PdCoSi2 (P21/m)

This crystal was built from PdNiSi2 (P21/m; itself made from NiSi by substitution) by replacing Ni by Co.

The DFT code relaxed the cell in PBE, with the DFT code's soft PAW datasets, plane waves to 420 eV, Gaussian smearing of 0.1 eV. A copy was also relaxed with the machine-learned potential PET-OMat-S.

Computing times, on virtual CPUs of a shared Intel Xeon (Granite Rapids) server
Method | k-points | One run
PBE | 7×11×6 | 2.1 min on 1 CPU
r2SCAN+rVV10 | 7×11×6 | 2.4 min on 1 CPU
PET-OMat-S | n/a | under 1 s on 1 CPU
One run is the wall time to compute the 8-atom cell from scratch, at fixed geometry with those k-points, plus any analysis of its bands, orbitals and charges, which differs between methods.

The density of states is a broadened average over interpolated bands, and can be 20% or more from the value at the Fermi level itself. The properties listed below are for a state with no moment on Co. A review of the runs doubts the density of states from PBE and r2SCAN+rVV10, as the k-mesh, or the interpolation on it, may be too coarse.

Property | Method and value
Formation energy (eV/atom) | PBE gives −0.537, PET-OMat-S gives −0.529
Volume per atom (Å³) | PBE gives 13.36, PET-OMat-S gives 13.41
Bulk modulus (GPa) | PET-OMat-S gives 167
Density of states at E_F (states/eV per atom) | PBE gives 0.32

It has no band gap in PBE.

At 0 K, PET-OMat-S finds a vibration that is very soft or unstable.

Monoclinic, P21/m (No. 11), with a = 5.410 Å, b = 3.299 Å, c = 5.989 Å, β = 90.9°
Si 2e (0.787, 1/4, 0.427), 2e (0.342, 1/4, 0.075)
Co 2e (0.495, 1/4, 0.695)
Pd 2e (0.003, 3/4, 0.198)